Relaxed structures: Cd5Zn3Se4Te4

In Cd5Zn3Se4Te4, every Zn atom was replaced by Be, Mg, Mn or Hg. Each began in the structure of Cd5Zn3Se4Te4, and the atoms and the lattice relaxed within its symmetry.

Cd5Zn3Se4Te4 (R3m), relaxed in r2SCAN:
{"group": "R3m", "cell": {"a": 4.357, "c": 86.195}, "sites": [["Cd", "3a", 0, 0, 0.3727], ["Cd", "3a", 0, 0, 0.4958], ["Cd", "3a", 0, 0, 0.7523], ["Cd", "3a", 0, 0, 0.8753], ["Cd", "3a", 0, 0, 0.9986], ["Se", "3a", 0, 0, 0.0959], ["Se", "3a", 0, 0, 0.3422], ["Se", "3a", 0, 0, 0.4652], ["Se", "3a", 0, 0, 0.9677], ["Te", "3a", 0, 0, 0.2222], ["Te", "3a", 0, 0, 0.596], ["Te", "3a", 0, 0, 0.7196], ["Te", "3a", 0, 0, 0.8428], ["Zn", "3a", 0, 0, 0.1242], ["Zn", "3a", 0, 0, 0.2527], ["Zn", "3a", 0, 0, 0.6267]]}

Cd5Be3Se4Te4 (R3m), unstable to distortion according to a learned potential, relaxed in r2SCAN:
{"group": "R3m", "cell": {"a": 4.225, "c": 84.899}, "sites": [["Be", "3a", 0, 0, 0.1241], ["Be", "3a", 0, 0, 0.2537], ["Be", "3a", 0, 0, 0.6244], ["Cd", "3a", 0, 0, 0.3719], ["Cd", "3a", 0, 0, 0.4955], ["Cd", "3a", 0, 0, 0.7533], ["Cd", "3a", 0, 0, 0.8767], ["Cd", "3a", 0, 0, 0.996], ["Se", "3a", 0, 0, 0.0983], ["Se", "3a", 0, 0, 0.3412], ["Se", "3a", 0, 0, 0.4645], ["Se", "3a", 0, 0, 0.9649], ["Te", "3a", 0, 0, 0.2252], ["Te", "3a", 0, 0, 0.5959], ["Te", "3a", 0, 0, 0.7204], ["Te", "3a", 0, 0, 0.844]]}

Cd5Mg3Se4Te4 (R3m), relaxed in r2SCAN:
{"group": "R3m", "cell": {"a": 4.449, "c": 87.248}, "sites": [["Cd", "3a", 0, 0, 0.1262], ["Cd", "3a", 0, 0, 0.2482], ["Cd", "3a", 0, 0, 0.5044], ["Cd", "3a", 0, 0, 0.6264], ["Cd", "3a", 0, 0, 0.9994], ["Mg", "3a", 0, 0, 0.3712], ["Mg", "3a", 0, 0, 0.7482], ["Mg", "3a", 0, 0, 0.876], ["Se", "3a", 0, 0, 0.03], ["Se", "3a", 0, 0, 0.5349], ["Se", "3a", 0, 0, 0.6568], ["Se", "3a", 0, 0, 0.9055], ["Te", "3a", 0, 0, 0.1585], ["Te", "3a", 0, 0, 0.2807], ["Te", "3a", 0, 0, 0.4033], ["Te", "3a", 0, 0, 0.7803]]}

Cd5Mn3Se4Te4 (R3m), spin-polarized, not the ground state, relaxed in r2SCAN:
{"group": "R3m", "cell": {"a": 4.433, "c": 86.652}, "sites": [["Cd", "3a", 0, 0, 0], ["Cd", "3a", 0, 0, 0.3734], ["Cd", "3a", 0, 0, 0.4956], ["Cd", "3a", 0, 0, 0.7521], ["Cd", "3a", 0, 0, 0.8742], ["Mn", "3a", 0, 0, 0.1244], ["Mn", "3a", 0, 0, 0.252], ["Mn", "3a", 0, 0, 0.6285], ["Se", "3a", 0, 0, 0.095], ["Se", "3a", 0, 0, 0.3428], ["Se", "3a", 0, 0, 0.4649], ["Se", "3a", 0, 0, 0.9692], ["Te", "3a", 0, 0, 0.2204], ["Te", "3a", 0, 0, 0.5965], ["Te", "3a", 0, 0, 0.7194], ["Te", "3a", 0, 0, 0.8417]]}

Cd5Hg3Se4Te4 (R3m), relaxed in r2SCAN:
{"group": "R3m", "cell": {"a": 4.501, "c": 87.975}, "sites": [["Cd", "3a", 0, 0, 0.1264], ["Cd", "3a", 0, 0, 0.2488], ["Cd", "3a", 0, 0, 0.5037], ["Cd", "3a", 0, 0, 0.6263], ["Cd", "3a", 0, 0, 0.9984], ["Hg", "3a", 0, 0, 0.3712], ["Hg", "3a", 0, 0, 0.749], ["Hg", "3a", 0, 0, 0.8762], ["Se", "3a", 0, 0, 0.0287], ["Se", "3a", 0, 0, 0.5338], ["Se", "3a", 0, 0, 0.6565], ["Se", "3a", 0, 0, 0.9068], ["Te", "3a", 0, 0, 0.1585], ["Te", "3a", 0, 0, 0.2811], ["Te", "3a", 0, 0, 0.4035], ["Te", "3a", 0, 0, 0.7811]]}

Cd5Mn3Se4Te4 (R3m), held on the lattice of Cd5Zn3Se4Te4, spin-polarized, relaxed in PBEsol:
{"group": "R3m", "cell": {"a": 4.322, "c": 85.405}, "sites": [["Cd", "3a", 0, 0, 0.373], ["Cd", "3a", 0, 0, 0.4952], ["Cd", "3a", 0, 0, 0.7522], ["Cd", "3a", 0, 0, 0.8742], ["Cd", "3a", 0, 0, 0.9994], ["Mn", "3a", 0, 0, 0.1246], ["Mn", "3a", 0, 0, 0.2522], ["Mn", "3a", 0, 0, 0.6285], ["Se", "3a", 0, 0, 0.0956], ["Se", "3a", 0, 0, 0.3425], ["Se", "3a", 0, 0, 0.4647], ["Se", "3a", 0, 0, 0.9685], ["Te", "3a", 0, 0, 0.2212], ["Te", "3a", 0, 0, 0.5967], ["Te", "3a", 0, 0, 0.7196], ["Te", "3a", 0, 0, 0.8419]]}

Cd5Mn3Se4Te4 (R3m), held on the lattice of Cd5Zn3Se4Te4, spin-polarized, relaxed in r2SCAN:
{"group": "R3m", "cell": {"a": 4.359, "c": 86.167}, "sites": [["Cd", "3a", 0, 0, 0.0001], ["Cd", "3a", 0, 0, 0.126], ["Cd", "3a", 0, 0, 0.248], ["Cd", "3a", 0, 0, 0.5047], ["Cd", "3a", 0, 0, 0.6268], ["Mn", "3a", 0, 0, 0.3715], ["Mn", "3a", 0, 0, 0.7481], ["Mn", "3a", 0, 0, 0.8756], ["Se", "3a", 0, 0, 0.0308], ["Se", "3a", 0, 0, 0.5351], ["Se", "3a", 0, 0, 0.6572], ["Se", "3a", 0, 0, 0.9049], ["Te", "3a", 0, 0, 0.1582], ["Te", "3a", 0, 0, 0.2804], ["Te", "3a", 0, 0, 0.4032], ["Te", "3a", 0, 0, 0.7794]]}
